Relaxed structures: ZnAlNO

In ZnAlNO, every Al atom was replaced by Ga or In. Each began in the structure of ZnAlNO, and the atoms and the lattice relaxed within its symmetry.

ZnAlNO (Pmc21), relaxed in AM05 (VASP):
{"group": "Pmc2_1", "cell": {"a": 3.152, "b": 5.509, "c": 5.102}, "sites": [["Al", "2b", 0.5, 0.3349, 0.5138], ["N", "2a", 0, 0.1892, 0.6173], ["O", "2b", 0.5, 0.3596, 0.1553], ["Zn", "2a", 0, 0.1496, 0.9995]]}

ZnAlNO (Pmc21), relaxed in vdW-DF-cx (SIESTA):
{"group": "Pmc2_1", "cell": {"a": 3.171, "b": 5.535, "c": 5.111}, "sites": [["Al", "2b", 0.5, 0.3337, 0.5141], ["N", "2a", 0, 0.1894, 0.6172], ["O", "2b", 0.5, 0.3582, 0.1532], ["Zn", "2a", 0, 0.1502, 0.0013]]}

ZnGaNO (Pmc21), relaxed in AM05 (VASP):
{"group": "Pmc2_1", "cell": {"a": 3.203, "b": 5.592, "c": 5.209}, "sites": [["Ga", "2b", 0.5, 0.3285, 0.5163], ["N", "2a", 0, 0.1819, 0.6238], ["O", "2b", 0.5, 0.3473, 0.1444], ["Zn", "2a", 0, 0.1523, 0.0013]]}

ZnInNO (Pmc21), relaxed in PBEsol (Quantum ESPRESSO):
{"group": "Pmc2_1", "cell": {"a": 3.469, "b": 5.78, "c": 5.46}, "sites": [["In", "2b", 0.5, 0.3179, 0.5147], ["N", "2a", 0, 0.1621, 0.6446], ["O", "2b", 0.5, 0.3259, 0.1222], ["Zn", "2a", 0, 0.1527, 0.0043]]}

ZnInNO (Pmc21), relaxed in AM05 (VASP):
{"group": "Pmc2_1", "cell": {"a": 3.477, "b": 5.809, "c": 5.478}, "sites": [["In", "2b", 0.5, 0.3179, 0.5155], ["N", "2a", 0, 0.1616, 0.6445], ["O", "2b", 0.5, 0.3259, 0.1223], ["Zn", "2a", 0, 0.1518, 0.0036]]}

ZnInNO (Pmc21), relaxed in vdW-DF-cx (SIESTA):
{"group": "Pmc2_1", "cell": {"a": 3.506, "b": 5.83, "c": 5.503}, "sites": [["In", "2b", 0.5, 0.3149, 0.5148], ["N", "2a", 0, 0.1587, 0.6461], ["O", "2b", 0.5, 0.3251, 0.1187], ["Zn", "2a", 0, 0.1557, 0.0062]]}

ZnGaNO (Pmc21), held on the lattice of ZnAlNO, relaxed in AM05 (VASP):
{"group": "Pmc2_1", "cell": {"a": 3.152, "b": 5.509, "c": 5.102}, "sites": [["Ga", "2b", 0.5, 0.3285, 0.5158], ["N", "2a", 0, 0.1822, 0.6244], ["O", "2b", 0.5, 0.3462, 0.1421], ["Zn", "2a", 0, 0.1522, 0.0035]]}

ZnGaNO (Pmc21), held on the lattice of ZnAlNO, relaxed in vdW-DF-cx (SIESTA):
{"group": "Pmc2_1", "cell": {"a": 3.172, "b": 5.535, "c": 5.112}, "sites": [["Ga", "2b", 0.5, 0.3296, 0.5159], ["N", "2a", 0, 0.1828, 0.6256], ["O", "2b", 0.5, 0.3426, 0.1391], ["Zn", "2a", 0, 0.1508, 0.0051]]}
